Relaxed structures: RhGaSb

In RhGaSb, one Sb atom in 8 was replaced by Al, Si or Bi. All runs used one cell of 24 atoms, in which the atoms and the lattice relaxed.

Al substituting for Sb in RhGaSb (F-43m), 1 in 8, relaxed in r2SCAN (VASP):
{"group": "F-43m", "cell": {"a": 12.195}, "sites": [["Al", "4a", 0, 0, 0], ["Ga", "4c", 0.25, 0.25, 0.25], ["Ga", "4d", 0.25, 0.25, 0.75], ["Ga", "24f", 0, 0, 0.2425], ["Rh", "16e", 0.1227, 0.1227, 0.1227], ["Rh", "16e", 0.1239, 0.1239, 0.6239], ["Sb", "4b", 0, 0, 0.5], ["Sb", "24g", 0.0007, 0.25, 0.75]]}

Al substituting for Sb in RhGaSb (F-43m), 1 in 8, relaxed in PBEsol (VASP):
{"group": "F-43m", "cell": {"a": 12.146}, "sites": [["Al", "4a", 0, 0, 0], ["Ga", "4c", 0.25, 0.25, 0.25], ["Ga", "4d", 0.25, 0.25, 0.75], ["Ga", "24f", 0, 0, 0.243], ["Rh", "16e", 0.1229, 0.1229, 0.1229], ["Rh", "16e", 0.1239, 0.1239, 0.6239], ["Sb", "4b", 0, 0, 0.5], ["Sb", "24g", 0.0006, 0.25, 0.75]]}

Si substituting for Sb in RhGaSb (F-43m), 1 in 8, relaxed in r2SCAN (VASP):
{"group": "F-43m", "cell": {"a": 12.176}, "sites": [["Ga", "4c", 0.25, 0.25, 0.25], ["Ga", "4d", 0.25, 0.25, 0.75], ["Ga", "24f", 0, 0, 0.2451], ["Rh", "16e", 0.1174, 0.1174, 0.1174], ["Rh", "16e", 0.1234, 0.1234, 0.6234], ["Sb", "4b", 0, 0, 0.5], ["Sb", "24g", 0.0004, 0.25, 0.25], ["Si", "4a", 0, 0, 0]]}

Si substituting for Sb in RhGaSb (F-43m), 1 in 8, relaxed in PBEsol (VASP):
{"group": "F-43m", "cell": {"a": 12.126}, "sites": [["Ga", "4c", 0.25, 0.25, 0.25], ["Ga", "4d", 0.25, 0.25, 0.75], ["Ga", "24f", 0, 0, 0.2454], ["Rh", "16e", 0.1177, 0.1177, 0.1177], ["Rh", "16e", 0.1234, 0.1234, 0.6234], ["Sb", "4b", 0, 0, 0.5], ["Sb", "24g", 0.0005, 0.25, 0.25], ["Si", "4a", 0, 0, 0]]}

Bi substituting for Sb in RhGaSb (F-43m), 1 in 8, relaxed in r2SCAN (VASP):
{"group": "F-43m", "cell": {"a": 12.296}, "sites": [["Bi", "4a", 0, 0, 0], ["Ga", "4c", 0.25, 0.25, 0.25], ["Ga", "4d", 0.25, 0.25, 0.75], ["Ga", "24f", 0, 0, 0.2519], ["Rh", "16e", 0.126, 0.126, 0.626], ["Rh", "16e", 0.1287, 0.1287, 0.1287], ["Sb", "4b", 0, 0, 0.5], ["Sb", "24g", 0.0003, 0.25, 0.75]]}

Bi substituting for Sb in RhGaSb (F-43m), 1 in 8, relaxed in PBEsol (VASP):
{"group": "F-43m", "cell": {"a": 12.244}, "sites": [["Bi", "4a", 0, 0, 0], ["Ga", "4c", 0.25, 0.25, 0.25], ["Ga", "4d", 0.25, 0.25, 0.75], ["Ga", "24f", 0, 0, 0.2517], ["Rh", "16e", 0.1259, 0.1259, 0.6259], ["Rh", "16e", 0.1285, 0.1285, 0.1285], ["Sb", "4b", 0, 0, 0.5], ["Sb", "24g", 0.0004, 0.25, 0.75]]}
